Relaxed structures: NbWSe4

Sheets with different numbers of (001) layers were taken from layered NbWSe4, stacked as in the bulk. Indices refer to the conventional cell of the ordered crystal (Pmn21). Each sheet stands free in vacuum, and its atoms and in-plane lattice relaxed.

A sheet of NbWSe4 (Pmn21), 1 layer, relaxed in PBE+D3(BJ) (VASP):
6
Lattice="6.0433 0 0 0 3.2065 0 0 0 16.7408" pbc="T T F"
Se 0.881 0 6.451
Se 3.865 1.603 6.901
Nb 0.107 1.603 8.328
W 2.509 0 8.422
Se 4.741 0 9.891
Se 1.85 1.603 10.276

A sheet of NbWSe4 (Pmn21), 2 layers, relaxed in PBE+D3(BJ) (VASP):
12
Lattice="6.0798 0 0 0 3.2666 0 0 0 22.8469" pbc="T T F"
Se 0.805 0 6.447
Se 3.813 1.633 6.915
Nb 0.06 1.633 8.299
W 2.442 0 8.413
Se 4.701 0 9.774
Se 1.803 1.633 10.227
Se 5.286 1.633 12.623
Se 2.265 0 13.101
Nb 6.029 0 14.451
W 3.633 1.633 14.554
Se 1.373 1.633 15.986
Se 4.269 0 16.385
